Relaxed structures: YLuAl2O6

A uniaxial stress strained YLuAl2O6 along [0001]. Positive strain is tensile. The atoms and the rest of the lattice relaxed, so that the only stress is the imposed one.

YLuAl2O6 (P-3m1), +1.2% uniaxial strain along [0001], relaxed in r2SCAN (VASP):
{"group": "P-3m1", "cell": {"a": 3.398, "c": 11.574}, "sites": [["Al", "2d", "1/3", "2/3", 0.2484], ["Lu", "1a", 0, 0, 0], ["O", "2c", 0, 0, 0.2484], ["O", "2d", "1/3", "2/3", 0.0908], ["O", "2d", "1/3", "2/3", 0.4062], ["Y", "1b", 0, 0, 0.5]]}

YLuAl2O6 (P-3m1), +1.2% uniaxial strain along [0001], relaxed in PBEsol (VASP):
{"group": "P-3m1", "cell": {"a": 3.391, "c": 11.563}, "sites": [["Al", "2d", "1/3", "2/3", 0.2486], ["Lu", "1a", 0, 0, 0], ["O", "2c", 0, 0, 0.2486], ["O", "2d", "1/3", "2/3", 0.0902], ["O", "2d", "1/3", "2/3", 0.4071], ["Y", "1b", 0, 0, 0.5]]}

YLuAl2O6 (P-3m1), +1.2% uniaxial strain along [0001], relaxed in SCAN (VASP):
{"group": "P-3m1", "cell": {"a": 3.393, "c": 11.546}, "sites": [["Al", "2d", "1/3", "2/3", 0.2473], ["Lu", "1a", 0, 0, 0], ["O", "2c", 0, 0, 0.2473], ["O", "2d", "1/3", "2/3", 0.09], ["O", "2d", "1/3", "2/3", 0.4055], ["Y", "1b", 0, 0, 0.5]]}

YLuAl2O6 (P-3m1), +2.4% uniaxial strain along [0001], relaxed in r2SCAN (VASP):
{"group": "P-3m1", "cell": {"a": 3.384, "c": 11.711}, "sites": [["Al", "2d", "1/3", "2/3", 0.2482], ["Lu", "1a", 0, 0, 0], ["O", "2c", 0, 0, 0.2482], ["O", "2d", "1/3", "2/3", 0.0912], ["O", "2d", "1/3", "2/3", 0.4054], ["Y", "1b", 0, 0, 0.5]]}

YLuAl2O6 (P-3m1), +2.4% uniaxial strain along [0001], relaxed in PBEsol (VASP):
{"group": "P-3m1", "cell": {"a": 3.377, "c": 11.7}, "sites": [["Al", "2d", "1/3", "2/3", 0.2486], ["Lu", "1a", 0, 0, 0], ["O", "2c", 0, 0, 0.2486], ["O", "2d", "1/3", "2/3", 0.0908], ["O", "2d", "1/3", "2/3", 0.4065], ["Y", "1b", 0, 0, 0.5]]}

YLuAl2O6 (P-3m1), +2.4% uniaxial strain along [0001], relaxed in SCAN (VASP):
{"group": "P-3m1", "cell": {"a": 3.377, "c": 11.683}, "sites": [["Al", "2d", "1/3", "2/3", 0.2472], ["Lu", "1a", 0, 0, 0], ["O", "2c", 0, 0, 0.2472], ["O", "2d", "1/3", "2/3", 0.0905], ["O", "2d", "1/3", "2/3", 0.4048], ["Y", "1b", 0, 0, 0.5]]}

YLuAl2O6 (P-3m1), +3.6% uniaxial strain along [0001], relaxed in r2SCAN (VASP):
{"group": "P-3m1", "cell": {"a": 3.369, "c": 11.848}, "sites": [["Al", "2d", "1/3", "2/3", 0.2482], ["Lu", "1a", 0, 0, 0], ["O", "2c", 0, 0, 0.2482], ["O", "2d", "1/3", "2/3", 0.0917], ["O", "2d", "1/3", "2/3", 0.4049], ["Y", "1b", 0, 0, 0.5]]}

YLuAl2O6 (P-3m1), +3.6% uniaxial strain along [0001], relaxed in PBEsol (VASP):
{"group": "P-3m1", "cell": {"a": 3.363, "c": 11.837}, "sites": [["Al", "2d", "1/3", "2/3", 0.2486], ["Lu", "1a", 0, 0, 0], ["O", "2c", 0, 0, 0.2486], ["O", "2d", "1/3", "2/3", 0.0913], ["O", "2d", "1/3", "2/3", 0.4059], ["Y", "1b", 0, 0, 0.5]]}

YLuAl2O6 (P-3m1), +3.6% uniaxial strain along [0001], relaxed in SCAN (VASP):
{"group": "P-3m1", "cell": {"a": 3.362, "c": 11.82}, "sites": [["Al", "2d", "1/3", "2/3", 0.2473], ["Lu", "1a", 0, 0, 0], ["O", "2c", 0, 0, 0.2473], ["O", "2d", "1/3", "2/3", 0.0911], ["O", "2d", "1/3", "2/3", 0.4044], ["Y", "1b", 0, 0, 0.5]]}

YLuAl2O6 (P-3m1), +3.6% uniaxial strain along [0001], other dimensions held, relaxed in r2SCAN (VASP):
{"group": "P-3m1", "cell": {"a": 3.414, "c": 11.848}, "sites": [["Al", "2d", "1/3", "2/3", 0.2482], ["Lu", "1a", 0, 0, 0], ["O", "2c", 0, 0, 0.2481], ["O", "2d", "1/3", "2/3", 0.0913], ["O", "2d", "1/3", "2/3", 0.4054], ["Y", "1b", 0, 0, 0.5]]}

YLuAl2O6 (P-3m1), +3.6% uniaxial strain along [0001], other dimensions held, relaxed in PBEsol (VASP):
{"group": "P-3m1", "cell": {"a": 3.407, "c": 11.837}, "sites": [["Al", "2d", "1/3", "2/3", 0.2486], ["Lu", "1a", 0, 0, 0], ["O", "2c", 0, 0, 0.2486], ["O", "2d", "1/3", "2/3", 0.0908], ["O", "2d", "1/3", "2/3", 0.4065], ["Y", "1b", 0, 0, 0.5]]}

YLuAl2O6 (P-3m1), +3.6% uniaxial strain along [0001], other dimensions held, relaxed in SCAN (VASP):
{"group": "P-3m1", "cell": {"a": 3.408, "c": 11.82}, "sites": [["Al", "2d", "1/3", "2/3", 0.2472], ["Lu", "1a", 0, 0, 0], ["O", "2c", 0, 0, 0.2471], ["O", "2d", "1/3", "2/3", 0.0905], ["O", "2d", "1/3", "2/3", 0.4048], ["Y", "1b", 0, 0, 0.5]]}
